Relaxed structures: RuC4O4

In RuC4O4, every Ru atom was replaced by Fe or Os. Each began in the structure of RuC4O4, and the atoms and the lattice relaxed within its symmetry.

RuC4O4 (Ibam), relaxed in r2SCAN+rVV10+SOC:
{"group": "Ibam", "cell": {"a": 6.768, "b": 13.975, "c": 5.726}, "sites": [["C", "8j", 0.1211, 0.1257, 0.5], ["C", "8j", 0.2422, 0.4403, 0.5], ["O", "8j", 0.0904, 0.4045, 0.5], ["O", "8j", 0.1923, 0.1998, 0.5], ["Ru", "4c", 0, 0, 0]]}

FeC4O4 (Ibam), relaxed in r2SCAN+rVV10:
{"group": "Ibam", "cell": {"a": 6.659, "b": 13.684, "c": 5.433}, "sites": [["C", "8j", 0.1133, 0.1189, 0.5], ["C", "8j", 0.2426, 0.0563, 0], ["Fe", "4c", 0, 0, 0], ["O", "8j", 0.1033, 0.4068, 0.5], ["O", "8j", 0.1849, 0.1948, 0.5]]}

FeC4O4 (Ibam), relaxed in rVV10:
{"group": "Ibam", "cell": {"a": 6.703, "b": 13.683, "c": 5.568}, "sites": [["C", "8j", 0.115, 0.1202, 0.5], ["C", "8j", 0.2438, 0.0572, 0], ["Fe", "4c", 0, 0, 0], ["O", "8j", 0.1015, 0.4057, 0.5], ["O", "8j", 0.1879, 0.1966, 0.5]]}

FeC4O4 (Ibam), relaxed in r2SCAN+rVV10+SOC:
{"group": "Ibam", "cell": {"a": 6.656, "b": 13.684, "c": 5.433}, "sites": [["C", "8j", 0.1132, 0.1189, 0], ["C", "8j", 0.2427, 0.0562, 0.5], ["Fe", "4c", 0, 0, 0], ["O", "8j", 0.1032, 0.4068, 0], ["O", "8j", 0.1848, 0.1949, 0]]}

OsC4O4 (Ibam), relaxed in r2SCAN+rVV10:
{"group": "Ibam", "cell": {"a": 6.75, "b": 13.964, "c": 5.782}, "sites": [["C", "8j", 0.1216, 0.1262, 0.5], ["C", "8j", 0.2406, 0.4402, 0.5], ["O", "8j", 0.088, 0.4044, 0.5], ["O", "8j", 0.1929, 0.2005, 0.5], ["Os", "4c", 0, 0, 0]]}

OsC4O4 (Ibam), relaxed in rVV10:
{"group": "Ibam", "cell": {"a": 6.799, "b": 13.972, "c": 5.901}, "sites": [["C", "8j", 0.123, 0.1274, 0], ["C", "8j", 0.2398, 0.4393, 0], ["O", "8j", 0.0868, 0.4034, 0], ["O", "8j", 0.1954, 0.2021, 0], ["Os", "4c", 0, 0, 0]]}

OsC4O4 (Ibam), relaxed in r2SCAN+rVV10+SOC:
{"group": "Ibam", "cell": {"a": 6.748, "b": 13.962, "c": 5.782}, "sites": [["C", "8j", 0.1215, 0.1262, 0.5], ["C", "8j", 0.2406, 0.4402, 0.5], ["O", "8j", 0.088, 0.4044, 0.5], ["O", "8j", 0.1928, 0.2006, 0.5], ["Os", "4c", 0, 0, 0]]}

FeC4O4 (Ibam), held on the lattice of RuC4O4, relaxed in r2SCAN+rVV10:
{"group": "Ibam", "cell": {"a": 6.769, "b": 13.976, "c": 5.726}, "sites": [["C", "8j", 0.1131, 0.1162, 0.5], ["C", "8j", 0.2386, 0.0556, 0], ["Fe", "4c", 0, 0, 0], ["O", "8j", 0.1097, 0.4083, 0.5], ["O", "8j", 0.1845, 0.1903, 0.5]]}

FeC4O4 (Ibam), held on the lattice of RuC4O4, relaxed in rVV10:
{"group": "Ibam", "cell": {"a": 6.821, "b": 13.981, "c": 5.85}, "sites": [["C", "8j", 0.1146, 0.1175, 0.5], ["C", "8j", 0.2396, 0.0565, 0], ["Fe", "4c", 0, 0, 0], ["O", "8j", 0.1085, 0.4071, 0.5], ["O", "8j", 0.1868, 0.1921, 0.5]]}

FeC4O4 (Ibam), held on the lattice of RuC4O4, relaxed in r2SCAN+rVV10+SOC:
{"group": "Ibam", "cell": {"a": 6.768, "b": 13.973, "c": 5.727}, "sites": [["C", "8j", 0.1131, 0.1162, 0.5], ["C", "8j", 0.2386, 0.0556, 0], ["Fe", "4c", 0, 0, 0], ["O", "8j", 0.1097, 0.4083, 0.5], ["O", "8j", 0.1845, 0.1904, 0.5]]}
